Relaxed structures: SnCdTe2

Hydrostatic pressure was applied to SnCdTe2. The atoms and the lattice relaxed at each pressure.

SnCdTe2 (P-6m2), unstable to distortion according to a learned potential, relaxed in rev-vdW-DF2 (VASP):
{"group": "P-6m2", "cell": {"a": 4.49, "c": 17.735}, "sites": [["Cd", "2g", 0, 0, 0.4127], ["Sn", "2h", "1/3", "2/3", 0.1018], ["Te", "2h", "1/3", "2/3", 0.3619], ["Te", "2i", "2/3", "1/3", 0.189]]}

SnCdTe2 (P-6m2), at 2 GPa, relaxed in rev-vdW-DF2 (VASP):
{"group": "P-6m2", "cell": {"a": 4.373, "c": 16.819}, "sites": [["Cd", "2g", 0, 0, 0.4157], ["Sn", "2h", "1/3", "2/3", 0.0983], ["Te", "2h", "1/3", "2/3", 0.3531], ["Te", "2i", "2/3", "1/3", 0.1919]]}

SnCdTe2 (P-6m2), at 4 GPa, relaxed in rev-vdW-DF2 (VASP):
{"group": "P-6m2", "cell": {"a": 4.228, "c": 16.674}, "sites": [["Cd", "2g", 0, 0, 0.4187], ["Sn", "2h", "1/3", "2/3", 0.0942], ["Te", "2h", "1/3", "2/3", 0.3442], ["Te", "2i", "2/3", "1/3", 0.1922]]}

SnCdTe2 (P-6m2), at 6 GPa, relaxed in rev-vdW-DF2 (VASP):
{"group": "P-6m2", "cell": {"a": 3.762, "c": 18.487}, "sites": [["Cd", "2g", 0, 0, 0.4292], ["Sn", "2h", "1/3", "2/3", 0.0865], ["Te", "2h", "1/3", "2/3", 0.3263], ["Te", "2i", "2/3", "1/3", 0.1907]]}
